Computed properties of WTeMoO9 (P3m1)

WTeMoO9 was built from W2MoO9 (P-3m1; itself made from WO3 by substitution) by replacing 50% of the W by Te in an ordered pattern.

Structure relaxed by PBEsol in the program VASP. Also run on that structure: the hybrid HSEsol (VASP). Relaxed separately: the machine-learned potential PET-OMAD-S.

Computing times, on virtual CPUs of a shared server
Method | k-points | One run
PBEsol (VASP) | 6×6×4 | 3.6 min on 1 CPU
HSEsol (VASP) | 3×3×2 | 7.2 min on 4 CPUs
PET-OMAD-S | n/a | under 1 s on 1 CPU
One run is the wall time to compute the 12-atom cell from scratch, at fixed geometry with those k-points, plus any analysis of its bands, orbitals and charges, which differs between methods.

A machine-learned potential finds that this structure, once disturbed, distorts and gains at least 19 meV per atom. Spin-orbit coupling is left out of the properties listed below, though the crystal holds Te and W.

The crystal is trigonal (P3m1). Its primitive cell in extended XYZ format, in Å:
12
Lattice="5.363 0 0 -2.6815 4.6445 0 0 0 6.5644" pbc="T T T"
O 2.681 3.101 1.09
O 1.337 0.772 1.09
O -1.343 3.872 5.481
O 0 1.546 5.481
O 1.343 3.872 5.481
O 1.338 2.324 3.277
O 0 4.641 3.277
O -1.338 2.324 3.277
O 4.026 0.772 1.09
Mo 0 0 6.558
Te 0 3.096 4.379
W 2.681 1.548 2.187

Te has 6 O at 1.90 Å; Mo has 6 O at 1.88 to 1.89 Å; W has 6 O at 1.90 Å.

Property | Method and value
Band gap (eV) | PBEsol gives 1.34, HSEsol gives 2.49
Formation energy (eV/atom) | PBEsol gives −1.674
Volume per atom (Å³) | PBEsol gives 13.63, PET-OMAD-S gives 13.95
Harmonic-mean electron mass (m_e) | PBEsol gives 0.580

In PBEsol the gap is indirect; the valence edge is mainly O p; the conduction edge is mainly Mo d and W d. mBJ in the program VASP has no result, as it failed a test of convergence.

At 0 K, PET-OMAD-S finds it unstable, with imaginary vibration at the zone centre (down to 153i cm⁻¹).